Relaxed structures: CuAlO2

In CuAlO2, one Cu atom in 8 was replaced by Fe, Pd or Pt. All runs used one cell of 32 atoms, in which the atoms and the lattice relaxed.

CuAlO2 (P63/mmc), relaxed in BLYP+U (VASP):
{"group": "P6_3/mmc", "cell": {"a": 2.915, "c": 11.439}, "sites": [["Al", "2a", 0, 0, 0], ["Cu", "2c", "1/3", "2/3", 0.25], ["O", "4f", "1/3", "2/3", 0.0848]]}

Fe substituting for Cu in CuAlO2 (P63/mmc), 1 in 8, spin-polarized, relaxed in r2SCAN (our DFT code):
{"group": "P-6m2", "cell": {"a": 5.685, "c": 11.334}, "sites": [["Al", "2h", "1/3", "2/3", 0.25], ["Al", "6n", 0.3344, 0.1672, 0.251], ["Cu", "1f", "2/3", "1/3", 0.5], ["Cu", "3j", 0.5004, 0.0009, 0], ["Cu", "3k", 0.1668, 0.3335, 0.5], ["Fe", "1a", 0, 0, 0], ["O", "2g", 0, 0, 0.1653], ["O", "2i", "2/3", "1/3", 0.3362], ["O", "6n", 0.1665, 0.333, 0.3357], ["O", "6n", 0.5002, 0.0004, 0.1659]]}

Fe substituting for Cu in CuAlO2 (P63/mmc), 1 in 8, spin-polarized, relaxed in PBEsol (our DFT code):
{"group": "P-6m2", "cell": {"a": 5.693, "c": 11.302}, "sites": [["Al", "2h", "1/3", "2/3", 0.25], ["Al", "6n", 0.3346, 0.1673, 0.2509], ["Cu", "1f", "2/3", "1/3", 0.5], ["Cu", "3j", 0.5003, 0.0006, 0], ["Cu", "3k", 0.166, 0.3321, 0.5], ["Fe", "1a", 0, 0, 0], ["O", "2g", 0, 0, 0.1641], ["O", "2i", "2/3", "1/3", 0.3366], ["O", "6n", 0.1663, 0.3326, 0.336], ["O", "6n", 0.5002, 0.0004, 0.1654]]}

Fe substituting for Cu in CuAlO2 (P63/mmc), 1 in 8, spin-polarized, relaxed in BLYP+U (VASP):
{"group": "P-6m2", "cell": {"a": 5.829, "c": 11.495}, "sites": [["Al", "2h", "1/3", "2/3", 0.2502], ["Al", "6n", 0.3347, 0.1674, 0.2515], ["Cu", "1f", "2/3", "1/3", 0.5], ["Cu", "3j", 0.5006, 0.0012, 0], ["Cu", "3k", 0.1664, 0.3327, 0.5], ["Fe", "1a", 0, 0, 0], ["O", "2g", 0, 0, 0.1663], ["O", "2i", "2/3", "1/3", 0.3361], ["O", "6n", 0.1664, 0.3328, 0.3354], ["O", "6n", 0.5002, 0.0005, 0.1668]]}

Fe substituting for Cu in CuAlO2 (P63/mmc), 1 in 8, spin-polarized, relaxed in r2SCAN+rVV10 (our DFT code):
{"group": "P-6m2", "cell": {"a": 5.667, "c": 11.318}, "sites": [["Al", "2h", "1/3", "2/3", 0.2501], ["Al", "6n", 0.3344, 0.1672, 0.251], ["Cu", "1f", "2/3", "1/3", 0.5], ["Cu", "3j", 0.5003, 0.0007, 0], ["Cu", "3k", 0.1661, 0.3323, 0.5], ["Fe", "1a", 0, 0, 0], ["O", "2g", 0, 0, 0.1651], ["O", "2i", "2/3", "1/3", 0.3363], ["O", "6n", 0.1665, 0.3329, 0.3358], ["O", "6n", 0.5002, 0.0004, 0.1657]]}

Pd substituting for Cu in CuAlO2 (P63/mmc), 1 in 8, spin-polarized, relaxed in r2SCAN (our DFT code):
{"group": "P-6m2", "cell": {"a": 5.681, "c": 11.405}, "sites": [["Al", "2h", "1/3", "2/3", 0.2508], ["Al", "6n", 0.3336, 0.1668, 0.2527], ["Cu", "1f", "2/3", "1/3", 0.5], ["Cu", "3j", 0.5004, 0.0009, 0], ["Cu", "3k", 0.1688, 0.3376, 0.5], ["O", "2g", 0, 0, 0.1749], ["O", "2i", "2/3", "1/3", 0.3362], ["O", "6n", 0.1683, 0.3366, 0.3371], ["O", "6n", 0.5002, 0.0004, 0.1655], ["Pd", "1a", 0, 0, 0]]}

Pd substituting for Cu in CuAlO2 (P63/mmc), 1 in 8, spin-polarized, relaxed in PBEsol (our DFT code):
{"group": "P-6m2", "cell": {"a": 5.689, "c": 11.373}, "sites": [["Al", "2h", "1/3", "2/3", 0.2506], ["Al", "6n", 0.3338, 0.1669, 0.2525], ["Cu", "1f", "2/3", "1/3", 0.5], ["Cu", "3j", 0.5004, 0.0009, 0], ["Cu", "3k", 0.1688, 0.3375, 0.5], ["O", "2g", 0, 0, 0.1739], ["O", "2i", "2/3", "1/3", 0.3368], ["O", "6n", 0.1681, 0.3362, 0.3374], ["O", "6n", 0.5002, 0.0005, 0.1651], ["Pd", "1a", 0, 0, 0]]}

Pd substituting for Cu in CuAlO2 (P63/mmc), 1 in 8, spin-polarized, relaxed in BLYP+U (VASP):
{"group": "P-6m2", "cell": {"a": 5.822, "c": 11.559}, "sites": [["Al", "2h", "1/3", "2/3", 0.251], ["Al", "6n", 0.334, 0.167, 0.2529], ["Cu", "1f", "2/3", "1/3", 0.5], ["Cu", "3j", 0.5005, 0.001, 0], ["Cu", "3k", 0.1689, 0.3377, 0.5], ["O", "2g", 0, 0, 0.1754], ["O", "2i", "2/3", "1/3", 0.336], ["O", "6n", 0.1681, 0.3362, 0.3368], ["O", "6n", 0.5002, 0.0004, 0.1664], ["Pd", "1a", 0, 0, 0]]}

Pd substituting for Cu in CuAlO2 (P63/mmc), 1 in 8, spin-polarized, relaxed in r2SCAN+rVV10 (our DFT code):
{"group": "P-6m2", "cell": {"a": 5.663, "c": 11.389}, "sites": [["Al", "2h", "1/3", "2/3", 0.2507], ["Al", "6n", 0.3336, 0.1668, 0.2527], ["Cu", "1f", "2/3", "1/3", 0.5], ["Cu", "3j", 0.5004, 0.0009, 0], ["Cu", "3k", 0.1687, 0.3374, 0.5], ["O", "2g", 0, 0, 0.1747], ["O", "2i", "2/3", "1/3", 0.3364], ["O", "6n", 0.1683, 0.3365, 0.3372], ["O", "6n", 0.5002, 0.0004, 0.1653], ["Pd", "1a", 0, 0, 0]]}

Pd substituting for Cu in CuAlO2 (P63/mmc), 1 in 8, spin-polarized, relaxed in HSE06 (our DFT code):
{"group": "P-6m2", "cell": {"a": 5.701, "c": 11.385}, "sites": [["Al", "2h", "1/3", "2/3", 0.2508], ["Al", "6n", 0.3336, 0.1668, 0.2525], ["Cu", "1f", "2/3", "1/3", 0.5], ["Cu", "3j", 0.5004, 0.0007, 0], ["Cu", "3k", 0.1684, 0.3367, 0.5], ["O", "2g", 0, 0, 0.1745], ["O", "2i", "2/3", "1/3", 0.3359], ["O", "6n", 0.1682, 0.3364, 0.3368], ["O", "6n", 0.5002, 0.0003, 0.1654], ["Pd", "1a", 0, 0, 0]]}

Pt substituting for Cu in CuAlO2 (P63/mmc), 1 in 8, spin-polarized, relaxed in r2SCAN (our DFT code):
{"group": "P-6m2", "cell": {"a": 5.674, "c": 11.425}, "sites": [["Al", "2h", "1/3", "2/3", 0.251], ["Al", "6n", 0.3345, 0.1673, 0.2531], ["Cu", "1f", "2/3", "1/3", 0.5], ["Cu", "3j", 0.5004, 0.0008, 0], ["Cu", "3k", 0.1683, 0.3367, 0.5], ["O", "2g", 0, 0, 0.1745], ["O", "2i", "2/3", "1/3", 0.3368], ["O", "6n", 0.1678, 0.3357, 0.3372], ["O", "6n", 0.5003, 0.0006, 0.1663], ["Pt", "1a", 0, 0, 0]]}

Pt substituting for Cu in CuAlO2 (P63/mmc), 1 in 8, spin-polarized, relaxed in PBEsol (our DFT code) (doubtful):
{"group": "P-6m2", "cell": {"a": 5.68, "c": 11.397}, "sites": [["Al", "2h", "1/3", "2/3", 0.2507], ["Al", "6n", 0.3347, 0.1674, 0.253], ["Cu", "1f", "2/3", "1/3", 0.5], ["Cu", "3j", 0.5004, 0.0008, 0], ["Cu", "3k", 0.1684, 0.3368, 0.5], ["O", "2g", 0, 0, 0.1739], ["O", "2i", "2/3", "1/3", 0.3374], ["O", "6n", 0.1678, 0.3355, 0.3377], ["O", "6n", 0.5004, 0.0007, 0.1658], ["Pt", "1a", 0, 0, 0]]}

Pt substituting for Cu in CuAlO2 (P63/mmc), 1 in 8, spin-polarized, relaxed in BLYP+U (VASP):
{"group": "P-6m2", "cell": {"a": 5.817, "c": 11.582}, "sites": [["Al", "2h", "1/3", "2/3", 0.2513], ["Al", "6n", 0.3349, 0.1674, 0.2533], ["Cu", "1f", "2/3", "1/3", 0.5], ["Cu", "3j", 0.5005, 0.001, 0], ["Cu", "3k", 0.1685, 0.3369, 0.5], ["O", "2g", 0, 0, 0.1754], ["O", "2i", "2/3", "1/3", 0.3366], ["O", "6n", 0.1678, 0.3355, 0.337], ["O", "6n", 0.5003, 0.0006, 0.1672], ["Pt", "1a", 0, 0, 0]]}

Pt substituting for Cu in CuAlO2 (P63/mmc), 1 in 8, spin-polarized, relaxed in r2SCAN+rVV10 (our DFT code):
{"group": "P-6m2", "cell": {"a": 5.656, "c": 11.409}, "sites": [["Al", "2h", "1/3", "2/3", 0.2509], ["Al", "6n", 0.3345, 0.1673, 0.2531], ["Cu", "1f", "2/3", "1/3", 0.5], ["Cu", "3j", 0.5004, 0.0009, 0], ["Cu", "3k", 0.1683, 0.3366, 0.5], ["O", "2g", 0, 0, 0.1744], ["O", "2i", "2/3", "1/3", 0.337], ["O", "6n", 0.1679, 0.3357, 0.3374], ["O", "6n", 0.5003, 0.0006, 0.1661], ["Pt", "1a", 0, 0, 0]]}

Pt substituting for Cu in CuAlO2 (P63/mmc), 1 in 8, spin-polarized, relaxed in HSE06 (our DFT code):
{"group": "P-6m2", "cell": {"a": 5.692, "c": 11.405}, "sites": [["Al", "2h", "1/3", "2/3", 0.251], ["Al", "6n", 0.3345, 0.1673, 0.2528], ["Cu", "1f", "2/3", "1/3", 0.5], ["Cu", "3j", 0.5004, 0.0007, 0], ["Cu", "3k", 0.168, 0.336, 0.5], ["O", "2g", 0, 0, 0.174], ["O", "2i", "2/3", "1/3", 0.3365], ["O", "6n", 0.1677, 0.3355, 0.3369], ["O", "6n", 0.5003, 0.0005, 0.1662], ["Pt", "1a", 0, 0, 0]]}
